Relaxed structures: Cu2InGaO4

In Cu2InGaO4, one Cu atom in 8 was replaced by Zn or Pt. All runs used one cell of 32 atoms, in which the atoms and the lattice relaxed.

Zn substituting for Cu in Cu2InGaO4 (P-3m1), 1 in 8, relaxed in PBE:
32
Lattice="6.4043 0.0054 -0.006 -3.1975 5.5365 0 -0.0109 -0.0063 11.6907" pbc="T T T"
Ga 3.212 0.005 -0.001
Ga 1.611 2.777 -0.001
Ga 3.206 5.541 0.048
O 3.204 1.849 0.945
O 0.011 1.85 0.955
O -1.588 4.62 0.954
O 1.607 4.618 0.954
Cu 3.204 1.85 2.816
Cu 0.016 1.877 2.817
Cu -1.563 4.611 2.817
Cu 1.585 4.605 2.815
O 0.013 1.867 4.675
O 3.21 1.852 4.68
O -1.573 4.614 4.675
O 1.599 4.614 4.671
In 0.007 0.004 5.768
In 3.214 0.008 5.836
In -1.591 2.772 5.835
In 1.615 2.778 5.835
O 1.598 0.922 7.011
O 4.834 0.924 6.994
O 0.01 3.695 7.009
O 3.218 3.722 6.994
Zn 1.152 0.679 8.85
Cu 4.918 0.9 8.851
Cu -0.027 3.669 8.857
Cu 3.236 3.808 8.851
O 1.596 0.921 10.697
O 4.809 0.923 10.711
O -0.003 3.688 10.711
O 3.205 3.702 10.711
Ga -1.605 2.764 11.689

Pt substituting for Cu in Cu2InGaO4 (P-3m1), 1 in 8, spin-polarized, relaxed in PBE:
{"group": "P3m1", "cell": {"a": 6.345, "c": 11.781}, "sites": [["Cu", "1b", "1/3", "2/3", 0.2409], ["Cu", "3d", 0.0045, 0.5023, 0.7582], ["Cu", "3d", 0.3444, 0.1722, 0.2422], ["Ga", "1c", "2/3", "1/3", 0.0012], ["Ga", "3d", 0.1673, 0.3346, 0.0025], ["In", "1c", "2/3", "1/3", 0.5026], ["In", "3d", 0.1676, 0.3353, 0.4962], ["O", "1a", 0, 0, 0.5875], ["O", "1a", 0, 0, 0.9284], ["O", "1b", "1/3", "2/3", 0.0834], ["O", "1b", "1/3", "2/3", 0.3981], ["O", "3d", 0.0012, 0.5006, 0.9179], ["O", "3d", 0.0032, 0.5016, 0.5987], ["O", "3d", 0.3378, 0.1689, 0.3998], ["O", "3d", 0.3379, 0.1689, 0.0845], ["Pt", "1a", 0, 0, 0.7579]]}
